Relaxed structures: Sr2ZnN2

In Sr2ZnN2, one Zn atom in 5 was replaced by Al or Ag. All runs used one cell of 25 atoms, in which the atoms and the lattice relaxed.

Al substituting for Zn in Sr2ZnN2 (I4/mmm), 1 in 5, spin-polarized, relaxed in PBEsol (Quantum ESPRESSO):
{"group": "I4/m", "cell": {"a": 8.543, "c": 12.728}, "sites": [["Al", "2a", 0, 0, 0], ["N", "4e", 0, 0, 0.1392], ["N", "16i", 0.1001, 0.7006, 0.3561], ["Sr", "4e", 0, 0, 0.3432], ["Sr", "16i", 0.1019, 0.6966, 0.1586], ["Zn", "8h", 0.1035, 0.6992, 0.5]]}

Ag substituting for Zn in Sr2ZnN2 (I4/mmm), 1 in 5, spin-polarized, relaxed in PBEsol (Quantum ESPRESSO):
{"group": "I4/m", "cell": {"a": 8.491, "c": 12.841}, "sites": [["Ag", "2a", 0, 0, 0], ["N", "4e", 0, 0, 0.1578], ["N", "16i", 0.1001, 0.6974, 0.3583], ["Sr", "4e", 0, 0, 0.3474], ["Sr", "16i", 0.0998, 0.7022, 0.1595], ["Zn", "8h", 0.1014, 0.6953, 0.5]]}
